Relaxed structures: BaCaTi2O6

The Ca and Ba atoms of BaCaTi2O6 were arranged in different patterns on the sites that they share. All patterns used one cell of 20 atoms with 4 of these sites, and the atoms and the lattice relaxed.

BaCaTi2O6 (P4/mmm), P4/mmm order with 67% unlike pairs, relaxed in PBEsol (GPAW):
{"group": "P4/mmm", "cell": {"a": 5.546, "c": 3.907}, "sites": [["Ba", "1a", 0, 0, 0], ["Ca", "1c", 0.5, 0.5, 0], ["O", "2f", 0, 0.5, 0], ["O", "4k", 0.2561, 0.2561, 0.5], ["Ti", "2e", 0, 0.5, 0.5]]}

BaCaTi2O6 (P4/mmm), P4/mmm order with 33% unlike pairs, relaxed in PBEsol (GPAW):
{"group": "P4/mmm", "cell": {"a": 3.919, "c": 7.819}, "sites": [["Ba", "1b", 0, 0, 0.5], ["Ca", "1a", 0, 0, 0], ["O", "1c", 0.5, 0.5, 0], ["O", "1d", 0.5, 0.5, 0.5], ["O", "4i", 0, 0.5, 0.2366], ["Ti", "2h", 0.5, 0.5, 0.2423]]}
